Relaxed structures: Pb3Sn2ZnS6

Hydrostatic pressure was applied to Pb3Sn2ZnS6. The atoms and the lattice relaxed at each pressure.

Pb3Sn2ZnS6 (P4mm), at 0.5 GPa, relaxed in r2SCAN (VASP):
{"group": "P4mm", "cell": {"a": 4.124, "c": 17.408}, "sites": [["Pb", "1a", 0, 0, 0.1747], ["Pb", "1b", 0.5, 0.5, 0.3465], ["Pb", "1b", 0.5, 0.5, 0.6527], ["S", "1a", 0, 0, 0.3599], ["S", "1a", 0, 0, 0.6308], ["S", "1a", 0, 0, 0.9945], ["S", "1b", 0.5, 0.5, 0.164], ["S", "1b", 0.5, 0.5, 0.4988], ["S", "1b", 0.5, 0.5, 0.8425], ["Sn", "1a", 0, 0, 0.8395], ["Sn", "1b", 0.5, 0.5, 0.9983], ["Zn", "1a", 0, 0, 0.4978]]}

Pb3Sn2ZnS6 (P4mm), at 0.5 GPa, relaxed in PBEsol (VASP):
{"group": "P4mm", "cell": {"a": 4.072, "c": 17.085}, "sites": [["Pb", "1a", 0, 0, 0.1738], ["Pb", "1b", 0.5, 0.5, 0.3444], ["Pb", "1b", 0.5, 0.5, 0.6567], ["S", "1a", 0, 0, 0.3592], ["S", "1a", 0, 0, 0.6363], ["S", "1a", 0, 0, 0.9958], ["S", "1b", 0.5, 0.5, 0.1623], ["S", "1b", 0.5, 0.5, 0.4995], ["S", "1b", 0.5, 0.5, 0.8384], ["Sn", "1a", 0, 0, 0.8356], ["Sn", "1b", 0.5, 0.5, 0.9985], ["Zn", "1a", 0, 0, 0.4994]]}

Pb3Sn2ZnS6 (P4mm), at 1 GPa, relaxed in r2SCAN (VASP):
{"group": "P4mm", "cell": {"a": 4.111, "c": 17.331}, "sites": [["Pb", "1a", 0, 0, 0.1747], ["Pb", "1b", 0.5, 0.5, 0.3462], ["Pb", "1b", 0.5, 0.5, 0.6537], ["S", "1a", 0, 0, 0.3596], ["S", "1a", 0, 0, 0.6317], ["S", "1a", 0, 0, 0.9946], ["S", "1b", 0.5, 0.5, 0.1636], ["S", "1b", 0.5, 0.5, 0.499], ["S", "1b", 0.5, 0.5, 0.8418], ["Sn", "1a", 0, 0, 0.8387], ["Sn", "1b", 0.5, 0.5, 0.9983], ["Zn", "1a", 0, 0, 0.4981]]}

Pb3Sn2ZnS6 (P4mm), at 1 GPa, relaxed in PBEsol (VASP):
{"group": "P4mm", "cell": {"a": 4.06, "c": 17.027}, "sites": [["Pb", "1a", 0, 0, 0.1737], ["Pb", "1b", 0.5, 0.5, 0.3441], ["Pb", "1b", 0.5, 0.5, 0.6573], ["S", "1a", 0, 0, 0.3592], ["S", "1a", 0, 0, 0.6372], ["S", "1a", 0, 0, 0.9958], ["S", "1b", 0.5, 0.5, 0.162], ["S", "1b", 0.5, 0.5, 0.4997], ["S", "1b", 0.5, 0.5, 0.838], ["Sn", "1a", 0, 0, 0.8348], ["Sn", "1b", 0.5, 0.5, 0.9984], ["Zn", "1a", 0, 0, 0.4997]]}

Pb3Sn2ZnS6 (P4mm), at 1.5 GPa, relaxed in r2SCAN (VASP):
{"group": "P4mm", "cell": {"a": 4.1, "c": 17.264}, "sites": [["Pb", "1a", 0, 0, 0.1748], ["Pb", "1b", 0.5, 0.5, 0.3459], ["Pb", "1b", 0.5, 0.5, 0.6546], ["S", "1a", 0, 0, 0.3594], ["S", "1a", 0, 0, 0.6326], ["S", "1a", 0, 0, 0.9947], ["S", "1b", 0.5, 0.5, 0.1633], ["S", "1b", 0.5, 0.5, 0.4991], ["S", "1b", 0.5, 0.5, 0.8412], ["Sn", "1a", 0, 0, 0.8379], ["Sn", "1b", 0.5, 0.5, 0.9984], ["Zn", "1a", 0, 0, 0.4982]]}

Pb3Sn2ZnS6 (P4mm), at 1.5 GPa, relaxed in PBEsol (VASP):
{"group": "P4mm", "cell": {"a": 4.049, "c": 16.974}, "sites": [["Pb", "1a", 0, 0, 0.1737], ["Pb", "1b", 0.5, 0.5, 0.3438], ["Pb", "1b", 0.5, 0.5, 0.6578], ["S", "1a", 0, 0, 0.3592], ["S", "1a", 0, 0, 0.6379], ["S", "1a", 0, 0, 0.9958], ["S", "1b", 0.5, 0.5, 0.1618], ["S", "1b", 0.5, 0.5, 0.4997], ["S", "1b", 0.5, 0.5, 0.8377], ["Sn", "1a", 0, 0, 0.8342], ["Sn", "1b", 0.5, 0.5, 0.9984], ["Zn", "1a", 0, 0, 0.4999]]}
